Relaxed structures: TaPt

Films of TaPt were cut with (100) or (110) faces. Each has the bulk's composition, and bare surfaces. Indices refer to the conventional cell of the ordered crystal (Pmma). On the hexagonal axes of the simpler crystal in which Ta and Pt aren't told apart, (100) is of the type {0001} and (110) is of the type {11-22}. The in-plane lattice was held at the bulk's, and all atoms relaxed.

The (100) surface of TaPt (Pmma), 16.1 Å film, relaxed in r2SCAN:
14
Lattice="2.8041 0 0 0 4.9719 0 0 0 26.8209" pbc="T T F"
Pt 1.402 2.409 6.492
Ta 0 4.956 6.51
Ta 0 1.715 8.754
Pt 1.402 4.218 8.79
Pt 1.402 0.816 11.1
Ta 0 3.277 11.076
Ta 0 0.021 13.41
Pt 1.402 2.516 13.41
Pt 1.402 0.816 15.721
Ta 0 3.277 15.745
Pt 1.402 4.218 18.031
Ta 0 1.715 18.067
Pt 1.402 2.409 20.329
Ta 0 4.956 20.311

The (100) surface of TaPt (Pmma), 16.1 Å film, relaxed in PBEsol:
14
Lattice="2.7915 0 0 0 4.9467 0 0 0 26.8209" pbc="T T F"
Pt 1.396 2.406 6.535
Ta 0 4.938 6.545
Ta 0 1.702 8.779
Pt 1.396 4.193 8.815
Pt 1.396 0.81 11.112
Ta 0 3.259 11.092
Ta 0 0.014 13.41
Pt 1.396 2.496 13.41
Pt 1.396 0.81 15.709
Ta 0 3.259 15.729
Ta 0 1.702 18.042
Pt 1.396 4.193 18.005
Pt 1.396 2.406 20.286
Ta 0 4.938 20.276

The (110) surface of TaPt (Pmma), 8.7 Å film, relaxed in r2SCAN:
38
Lattice="14.178 0 0 0 4.9719 0 0 0 21.2088" pbc="T T F"
Pt 10.775 2.361 6.504
Ta 3.254 4.883 6.699
Pt 12.892 4.218 6.948
Ta 5.839 3.177 7.135
Ta 8.307 1.673 7.418
Pt 0.939 0.836 7.455
Pt 3.247 2.511 7.726
Ta 10.458 4.794 7.83
Pt 5.477 0.744 8.031
Ta 12.562 1.758 8.338
Pt 7.821 4.243 8.53
Ta 0.63 3.311 8.677
Ta 2.833 0.058 9.224
Pt 9.996 2.537 9.287
Ta 5.112 3.305 9.664
Pt 12.197 4.219 9.846
Ta 7.366 1.719 10.003
Pt 0.256 0.846 10.251
Ta 9.661 0.056 10.604
Pt 2.572 2.507 10.604
Pt 4.888 0.846 10.958
Ta 11.956 1.719 11.206
Pt 7.125 4.219 11.363
Ta 0.032 3.305 11.545
Pt 9.326 2.537 11.922
Ta 2.311 0.058 11.985
Ta 4.514 3.311 12.532
Pt 11.501 4.243 12.678
Ta 6.76 1.758 12.871
Pt 13.845 0.744 13.177
Ta 8.864 4.794 13.378
Pt 1.897 2.511 13.483
Pt 4.205 0.836 13.753
Ta 11.015 1.673 13.791
Ta 13.483 3.177 14.073
Pt 6.43 4.218 14.261
Ta 1.89 4.883 14.51
Pt 8.547 2.361 14.705

The (110) surface of TaPt (Pmma), 8.7 Å film, relaxed in PBEsol:
38
Lattice="14.1009 0 0 0 4.9467 0 0 0 21.2088" pbc="T T F"
Pt 10.646 2.36 6.569
Ta 3.259 4.843 6.714
Pt 12.778 4.194 7.018
Ta 5.753 3.207 7.094
Ta 8.147 1.691 7.448
Pt 0.935 0.832 7.478
Pt 3.212 2.49 7.76
Ta 10.319 4.803 7.853
Pt 5.442 0.779 8.082
Ta 12.485 1.724 8.337
Pt 7.72 4.197 8.601
Ta 0.612 3.29 8.712
Ta 2.811 0.04 9.246
Pt 9.912 2.506 9.283
Ta 5.091 3.293 9.659
Pt 12.136 4.18 9.797
Ta 7.332 1.7 10.047
Pt 0.261 0.838 10.245
Ta 9.608 0.037 10.604
Pt 2.558 2.485 10.604
Pt 4.855 0.838 10.964
Ta 11.885 1.7 11.162
Pt 7.081 4.18 11.412
Ta 0.025 3.293 11.55
Pt 9.305 2.506 11.926
Ta 2.305 0.04 11.963
Ta 4.504 3.29 12.496
Pt 11.497 4.197 12.608
Ta 6.731 1.724 12.872
Pt 13.775 0.779 13.127
Pt 1.903 2.49 13.449
Ta 8.898 4.803 13.356
Pt 4.181 0.832 13.731
Ta 11.07 1.691 13.761
Ta 13.464 3.207 14.115
Pt 6.439 4.194 14.191
Ta 1.857 4.843 14.495
Pt 8.571 2.36 14.64
